Relaxed structures: Co6Mg3Al2Si

Hydrostatic pressure was applied to Co6Mg3Al2Si. The atoms and the lattice relaxed at each pressure.

Co6Mg3Al2Si (Immm), relaxed in HSE06:
{"group": "Immm", "cell": {"a": 4.039, "b": 5.718, "c": 12.1}, "sites": [["Al", "4j", 0, 0.5, 0.3341], ["Co", "4h", 0, 0.2383, 0.5], ["Co", "8l", 0, 0.2562, 0.1625], ["Mg", "2a", 0, 0, 0], ["Mg", "4i", 0, 0, 0.3293], ["Si", "2d", 0, 0.5, 0]]}

Co6Mg3Al2Si (Immm), relaxed in HSEsol:
{"group": "Immm", "cell": {"a": 4.006, "b": 5.67, "c": 12.003}, "sites": [["Al", "4j", 0, 0.5, 0.3342], ["Co", "4h", 0, 0.2383, 0.5], ["Co", "8l", 0, 0.2562, 0.1625], ["Mg", "2a", 0, 0, 0], ["Mg", "4i", 0, 0, 0.3293], ["Si", "2d", 0, 0.5, 0]]}

Co6Mg3Al2Si (Immm), at 1.5 GPa, relaxed in r2SCAN:
{"group": "Immm", "cell": {"a": 4.043, "b": 5.721, "c": 12.12}, "sites": [["Al", "4j", 0, 0.5, 0.3344], ["Co", "4h", 0, 0.2376, 0.5], ["Co", "8l", 0, 0.2566, 0.1623], ["Mg", "2a", 0, 0, 0], ["Mg", "4i", 0, 0, 0.3289], ["Si", "2d", 0, 0.5, 0]]}

Co6Mg3Al2Si (Immm), at 1.5 GPa, relaxed in PBEsol:
{"group": "Immm", "cell": {"a": 4.04, "b": 5.717, "c": 12.113}, "sites": [["Al", "4j", 0, 0.5, 0.3347], ["Co", "4h", 0, 0.2364, 0.5], ["Co", "8l", 0, 0.2572, 0.1619], ["Mg", "2a", 0, 0, 0], ["Mg", "4i", 0, 0, 0.3282], ["Si", "2d", 0, 0.5, 0]]}

Co6Mg3Al2Si (Immm), at 1.5 GPa, relaxed in HSE06:
{"group": "Immm", "cell": {"a": 4.027, "b": 5.701, "c": 12.065}, "sites": [["Al", "4j", 0, 0.5, 0.3341], ["Co", "4h", 0, 0.2385, 0.5], ["Co", "8l", 0, 0.2561, 0.1626], ["Mg", "2a", 0, 0, 0], ["Mg", "4i", 0, 0, 0.3294], ["Si", "2d", 0, 0.5, 0]]}

Co6Mg3Al2Si (Immm), at 1.5 GPa, relaxed in HSEsol:
{"group": "Immm", "cell": {"a": 3.995, "b": 5.654, "c": 11.97}, "sites": [["Al", "4j", 0, 0.5, 0.3342], ["Co", "4h", 0, 0.2384, 0.5], ["Co", "8l", 0, 0.2561, 0.1626], ["Mg", "2a", 0, 0, 0], ["Mg", "4i", 0, 0, 0.3294], ["Si", "2d", 0, 0.5, 0]]}

Co6Mg3Al2Si (Immm), at 3 GPa, relaxed in r2SCAN:
{"group": "Immm", "cell": {"a": 4.031, "b": 5.704, "c": 12.085}, "sites": [["Al", "4j", 0, 0.5, 0.3344], ["Co", "4h", 0, 0.2378, 0.5], ["Co", "8l", 0, 0.2564, 0.1624], ["Mg", "2a", 0, 0, 0], ["Mg", "4i", 0, 0, 0.329], ["Si", "2d", 0, 0.5, 0]]}

Co6Mg3Al2Si (Immm), at 3 GPa, relaxed in PBEsol:
{"group": "Immm", "cell": {"a": 4.028, "b": 5.7, "c": 12.077}, "sites": [["Al", "4j", 0, 0.5, 0.3347], ["Co", "4h", 0, 0.2367, 0.5], ["Co", "8l", 0, 0.257, 0.162], ["Mg", "2a", 0, 0, 0], ["Mg", "4i", 0, 0, 0.3283], ["Si", "2d", 0, 0.5, 0]]}

Co6Mg3Al2Si (Immm), at 3 GPa, relaxed in HSE06:
{"group": "Immm", "cell": {"a": 4.015, "b": 5.684, "c": 12.031}, "sites": [["Al", "4j", 0, 0.5, 0.3341], ["Co", "4h", 0, 0.2387, 0.5], ["Co", "8l", 0, 0.256, 0.1627], ["Mg", "2a", 0, 0, 0], ["Mg", "4i", 0, 0, 0.3295], ["Si", "2d", 0, 0.5, 0]]}

Co6Mg3Al2Si (Immm), at 3 GPa, relaxed in HSEsol:
{"group": "Immm", "cell": {"a": 3.984, "b": 5.639, "c": 11.938}, "sites": [["Al", "4j", 0, 0.5, 0.3342], ["Co", "4h", 0, 0.2386, 0.5], ["Co", "8l", 0, 0.256, 0.1626], ["Mg", "2a", 0, 0, 0], ["Mg", "4i", 0, 0, 0.3294], ["Si", "2d", 0, 0.5, 0]]}

Co6Mg3Al2Si (Immm), at 4.5 GPa, relaxed in r2SCAN:
{"group": "Immm", "cell": {"a": 4.02, "b": 5.688, "c": 12.051}, "sites": [["Al", "4j", 0, 0.5, 0.3344], ["Co", "4h", 0, 0.2381, 0.5], ["Co", "8l", 0, 0.2563, 0.1625], ["Mg", "2a", 0, 0, 0], ["Mg", "4i", 0, 0, 0.3291], ["Si", "2d", 0, 0.5, 0]]}

Co6Mg3Al2Si (Immm), at 4.5 GPa, relaxed in PBEsol:
{"group": "Immm", "cell": {"a": 4.017, "b": 5.684, "c": 12.042}, "sites": [["Al", "4j", 0, 0.5, 0.3346], ["Co", "4h", 0, 0.237, 0.5], ["Co", "8l", 0, 0.2568, 0.1621], ["Mg", "2a", 0, 0, 0], ["Mg", "4i", 0, 0, 0.3285], ["Si", "2d", 0, 0.5, 0]]}

Co6Mg3Al2Si (Immm), at 4.5 GPa, relaxed in HSE06:
{"group": "Immm", "cell": {"a": 4.004, "b": 5.668, "c": 11.998}, "sites": [["Al", "4j", 0, 0.5, 0.3341], ["Co", "4h", 0, 0.2389, 0.5], ["Co", "8l", 0, 0.2559, 0.1627], ["Mg", "2a", 0, 0, 0], ["Mg", "4i", 0, 0, 0.3295], ["Si", "2d", 0, 0.5, 0]]}

Co6Mg3Al2Si (Immm), at 4.5 GPa, relaxed in HSEsol:
{"group": "Immm", "cell": {"a": 3.974, "b": 5.624, "c": 11.907}, "sites": [["Al", "4j", 0, 0.5, 0.3341], ["Co", "4h", 0, 0.2388, 0.5], ["Co", "8l", 0, 0.2559, 0.1627], ["Mg", "2a", 0, 0, 0], ["Mg", "4i", 0, 0, 0.3295], ["Si", "2d", 0, 0.5, 0]]}
